Crystal record: Ag2B2TeSe3 (C2)

This crystal was built from AgBSe2 (I-42d) by replacing 25% of the Se by Te in an ordered pattern.

Method
We optimised the atoms and lattice with plane-wave HSE06 in our DFT code, keeping the symmetry. For comparison we relaxed it with r2SCAN (our DFT code), the machine-learned potential SevenNet-l3i5 and PBEsol (our DFT code).

Computing times, on virtual CPUs of a shared Intel Xeon server
Method | k-points | One run
HSE06 (our DFT code) | 3×3×3 | 3.1 min on 1 CPU
PBEsol (our DFT code) | 6×6×6 | 2.6 min on 1 CPU
r2SCAN (our DFT code) | 6×6×6 | 3.3 min on 1 CPU
DD-r2SCANH (VASP) | 3×3×3 | not given
SevenNet-l3i5 | n/a | under 1 s on 1 CPU
One run is the wall time to compute the 8-atom cell from scratch, at fixed geometry with those k-points, plus any analysis of its bands, orbitals and charges, which differs between methods. One run of DD-r2SCANH (VASP) leaves out the run for its permittivity. Semilocal runs correct the energies, forces and stresses of HSE06 (our DFT code) for a coarse k-mesh, and a single run's time leaves them out.

Spin-orbit coupling is left out of the properties listed below, though the crystal holds Te. The HSE06 k-mesh is coarse, which can put its gap about 0.05 eV off.

Structure
The crystal is monoclinic (C2). Its primitive cell in extended XYZ format, in Å:
8
Lattice="-3.1574 2.8827 4.7571 2.8522 -2.8827 4.5736 3.1574 2.8827 -4.7571" pbc="T T T"
B 3.005 -0.088 2.196
B 2.928 2.795 -0.046
Te 1.388 0.959 3.453
Se 3.951 1.437 1.15
Se 1.541 1.778 -1.212
Se -1.175 1.437 5.756
Ag 0.016 3.048 2.222
Ag 2.76 -2.718 4.684

Ag has 3 Se at 2.64 to 2.77 and 1 Te at 2.79 Å; B has 3 Se at 2.08 and 1 Te at 2.30 Å.

Stability
At 0 K, HSE06 finds no imaginary vibration at the zone centre, though PBEsol finds it unstable against strain.

Properties
Property | HSE06 | r2SCAN | SevenNet-l3i5 | PBEsol
Band gap (eV) | 2.18 | 1.75 | n/a | 1.26
Formation energy (eV/atom) | −0.082 | −0.055 | −0.014 | 0.008
Volume per atom (Å³) | 20.19 | 20.21 | 20.60 | 19.59
Harmonic-mean electron mass (m_e) | n/a | 0.275 | n/a | 0.271
Harmonic-mean hole mass (m_e) | n/a | 0.29 | n/a | 0.26

In HSE06 the gap is direct.